Relaxed structures: GeBi2Sb2Te7

A uniaxial stress strained GeBi2Sb2Te7 along [11-20]. Positive strain is tensile. Indices refer to the conventional cell of the ordered crystal (P-3m1). The atoms and the rest of the lattice relaxed, so that the only stress is the imposed one.

GeBi2Sb2Te7 (P-3m1), relaxed in rev-vdW-DF2 (Quantum ESPRESSO):
{"group": "P-3m1", "cell": {"a": 4.347, "c": 23.764}, "sites": [["Bi", "2d", "1/3", "2/3", 0.0872], ["Ge", "1b", 0, 0, 0.5], ["Sb", "2d", "1/3", "2/3", 0.3464], ["Te", "1a", 0, 0, 0], ["Te", "2c", 0, 0, 0.2748], ["Te", "2d", "1/3", "2/3", 0.57], ["Te", "2d", "1/3", "2/3", 0.838]]}

GeBi2Sb2Te7 (P-3m1), -3% uniaxial strain along [11-20], relaxed in rev-vdW-DF2 (Quantum ESPRESSO):
{"group": "C2/m", "cell": {"a": 7.576, "b": 4.217, "c": 24.068, "beta": 91.03}, "sites": [["Bi", "4i", 0.167, 0.5, 0.9131], ["Ge", "2c", 0, 0, 0.5], ["Sb", "4i", 0.1668, 0.5, 0.6533], ["Te", "2a", 0, 0, 0], ["Te", "4i", 0.001, 0, 0.7248], ["Te", "4i", 0.1661, 0.5, 0.4302], ["Te", "4i", 0.1666, 0.5, 0.1617]]}

GeBi2Sb2Te7 (P-3m1), -1.5% uniaxial strain along [11-20], relaxed in rev-vdW-DF2 (Quantum ESPRESSO):
{"group": "C2/m", "cell": {"a": 7.553, "b": 4.282, "c": 23.91, "beta": 90.52}, "sites": [["Bi", "4i", 0.1668, 0.5, 0.9129], ["Ge", "2c", 0, 0, 0.5], ["Sb", "4i", 0.1669, 0.5, 0.6534], ["Te", "2a", 0, 0, 0], ["Te", "4i", 0.0006, 0, 0.7249], ["Te", "4i", 0.1664, 0.5, 0.4301], ["Te", "4i", 0.1666, 0.5, 0.1619]]}

GeBi2Sb2Te7 (P-3m1), +1.5% uniaxial strain along [11-20], relaxed in rev-vdW-DF2 (Quantum ESPRESSO):
{"group": "C2/m", "cell": {"a": 7.505, "b": 4.413, "c": 23.604, "beta": 90.52}, "sites": [["Bi", "4i", 0.1666, 0.5, 0.0873], ["Ge", "2c", 0, 0, 0.5], ["Sb", "4i", 0.1662, 0.5, 0.3461], ["Te", "2a", 0, 0, 0], ["Te", "4i", 0.0007, 0, 0.7255], ["Te", "4i", 0.1667, 0.5, 0.838], ["Te", "4i", 0.1671, 0.5, 0.5702]]}

GeBi2Sb2Te7 (P-3m1), +3% uniaxial strain along [11-20], relaxed in rev-vdW-DF2 (Quantum ESPRESSO):
{"group": "C2/m", "cell": {"a": 7.482, "b": 4.478, "c": 23.459, "beta": 91.05}, "sites": [["Bi", "4i", 0.1666, 0.5, 0.0875], ["Ge", "2c", 0, 0, 0.5], ["Sb", "4i", 0.1655, 0.5, 0.3459], ["Te", "2a", 0, 0, 0], ["Te", "4i", 0.0015, 0, 0.7256], ["Te", "4i", 0.1668, 0.5, 0.8378], ["Te", "4i", 0.1675, 0.5, 0.5702]]}

GeBi2Sb2Te7 (P-3m1), +3% uniaxial strain along [11-20], other dimensions held, relaxed in rev-vdW-DF2 (Quantum ESPRESSO):
{"group": "C2/m", "cell": {"a": 7.53, "b": 4.478, "c": 23.761, "beta": 90.0}, "sites": [["Bi", "4i", 0.1646, 0.5, 0.9132], ["Ge", "2c", 0, 0, 0.5], ["Sb", "4i", 0.1702, 0.5, 0.6531], ["Te", "2a", 0, 0, 0], ["Te", "4i", 0.0051, 0, 0.7237], ["Te", "4i", 0.1658, 0.5, 0.4302], ["Te", "4i", 0.1713, 0.5, 0.1604]]}
